Relaxed structures: BaAg2S2

In BaAg2S2, every Ba atom was replaced by Ca or Sr. Each began in the structure of BaAg2S2, and the atoms and the lattice relaxed within its symmetry.

BaAg2S2 (I4/mmm), relaxed in PBEsol (VASP):
{"group": "I4/mmm", "cell": {"a": 4.029, "c": 13.28}, "sites": [["Ag", "4d", 0, 0.5, 0.25], ["Ba", "2a", 0, 0, 0], ["S", "4e", 0, 0, 0.378]]}

BaAg2S2 (I4/mmm), relaxed in WC (Quantum ESPRESSO):
{"group": "I4/mmm", "cell": {"a": 4.034, "c": 13.312}, "sites": [["Ag", "4d", 0, 0.5, 0.25], ["Ba", "2a", 0, 0, 0], ["S", "4e", 0, 0, 0.3784]]}

BaAg2S2 (I4/mmm), relaxed in r2SCAN (GPAW):
{"group": "I4/mmm", "cell": {"a": 4.083, "c": 13.732}, "sites": [["Ag", "4d", 0, 0.5, 0.25], ["Ba", "2a", 0, 0, 0], ["S", "4e", 0, 0, 0.3775]]}

BaAg2S2 (I4/mmm), relaxed in MS1 (VASP):
{"group": "I4/mmm", "cell": {"a": 4.081, "c": 13.689}, "sites": [["Ag", "4d", 0, 0.5, 0.25], ["Ba", "2a", 0, 0, 0], ["S", "4e", 0, 0, 0.3773]]}

CaAg2S2 (I4/mmm), unstable to distortion according to a learned potential, relaxed in WC (Quantum ESPRESSO):
{"group": "I4/mmm", "cell": {"a": 3.826, "c": 13.388}, "sites": [["Ag", "4d", 0, 0.5, 0.25], ["Ca", "2a", 0, 0, 0], ["S", "4e", 0, 0, 0.3894]]}

CaAg2S2 (I4/mmm), unstable to distortion according to a learned potential, relaxed in r2SCAN (GPAW):
{"group": "I4/mmm", "cell": {"a": 3.85, "c": 13.744}, "sites": [["Ag", "4d", 0, 0.5, 0.25], ["Ca", "2a", 0, 0, 0], ["S", "4e", 0, 0, 0.389]]}

CaAg2S2 (I4/mmm), unstable to distortion according to a learned potential, relaxed in MS1 (VASP):
{"group": "I4/mmm", "cell": {"a": 3.853, "c": 13.704}, "sites": [["Ag", "4d", 0, 0.5, 0.25], ["Ca", "2a", 0, 0, 0], ["S", "4e", 0, 0, 0.3889]]}

SrAg2S2 (I4/mmm), unstable to distortion according to a learned potential, relaxed in WC (Quantum ESPRESSO):
{"group": "I4/mmm", "cell": {"a": 3.922, "c": 13.354}, "sites": [["Ag", "4d", 0, 0.5, 0.25], ["S", "4e", 0, 0, 0.3846], ["Sr", "2a", 0, 0, 0]]}

SrAg2S2 (I4/mmm), unstable to distortion according to a learned potential, relaxed in MS1 (VASP):
{"group": "I4/mmm", "cell": {"a": 3.961, "c": 13.704}, "sites": [["Ag", "4d", 0, 0.5, 0.25], ["S", "4e", 0, 0, 0.3836], ["Sr", "2a", 0, 0, 0]]}

SrAg2S2 (I4/mmm), held on the lattice of BaAg2S2, relaxed in PBEsol (VASP):
{"group": "I4/mmm", "cell": {"a": 4.029, "c": 13.28}, "sites": [["Ag", "4d", 0, 0.5, 0.25], ["S", "4e", 0, 0, 0.3817], ["Sr", "2a", 0, 0, 0]]}

SrAg2S2 (I4/mmm), held on the lattice of BaAg2S2, relaxed in WC (Quantum ESPRESSO):
{"group": "I4/mmm", "cell": {"a": 4.034, "c": 13.312}, "sites": [["Ag", "4d", 0, 0.5, 0.25], ["S", "4e", 0, 0, 0.3822], ["Sr", "2a", 0, 0, 0]]}

SrAg2S2 (I4/mmm), held on the lattice of BaAg2S2, relaxed in r2SCAN (GPAW):
{"group": "I4/mmm", "cell": {"a": 4.083, "c": 13.732}, "sites": [["Ag", "4d", 0, 0.5, 0.25], ["S", "4e", 0, 0, 0.3815], ["Sr", "2a", 0, 0, 0]]}

SrAg2S2 (I4/mmm), held on the lattice of BaAg2S2, relaxed in MS1 (VASP):
{"group": "I4/mmm", "cell": {"a": 4.081, "c": 13.688}, "sites": [["Ag", "4d", 0, 0.5, 0.25], ["S", "4e", 0, 0, 0.3812], ["Sr", "2a", 0, 0, 0]]}
